Computed properties of MgGa2Si2 (I4/mmm)

MgGa2Si2 was modelled from MgGa2Al2 (I4/mmm) by replacing Al by Si.

We optimised the atoms and lattice with plane-wave r2SCAN in our DFT code, keeping the symmetry. For comparison we relaxed it with PBEsol (our DFT code) and the machine-learned potential MACE-MPA-0.

Computing times, on virtual CPUs of a shared AMD EPYC server
Method | k-points | One run
r2SCAN (our DFT code) | 10×10×10 | 37 s on 1 CPU
r2SCAN (GPAW) | 10×10×10 | not given
PBEsol (our DFT code) | 10×10×10 | 19 s on 1 CPU
mBEEF (VASP) | 10×10×10 | not given
HSE06 (our DFT code) | 8×8×8 | 34 s on 4 CPUs
MACE-MPA-0 | n/a | under 1 s on 1 CPU
One run is the wall time to compute the 5-atom cell from scratch, at fixed geometry with those k-points, plus any analysis of its bands, orbitals and charges, which differs between methods.

A machine-learned potential finds that this structure, once disturbed, distorts and gains at least 96 meV per atom. The density of states is a broadened average over interpolated bands, and can be 20% or more from the value at the Fermi level itself.

The crystal is tetragonal, I4/mmm (No. 139), with a = 4.262 Å, c = 10.215 Å. Its sites are Mg 2a (0, 0, 0); Si 4d (0, 1/2, 1/4); Ga 4e (0, 0, 0.3822).

At 0 K, PBEsol finds it unstable, with imaginary vibration at the zone centre (down to 39i cm⁻¹). In r2SCAN it is unstable against its elements.

Property | r2SCAN | PBEsol | MACE-MPA-0
Formation energy (eV/atom) | 0.264 | 0.153 | 0.171
Volume per atom (Å³) | 18.55 | 18.39 | 18.68
Density of states at E_F (states/eV per atom) | 0.31 | 0.34 | n/a
Highest phonon at Γ (cm⁻¹) | n/a | 278 | 241

It has no band gap in r2SCAN. It has none in HSE06 either.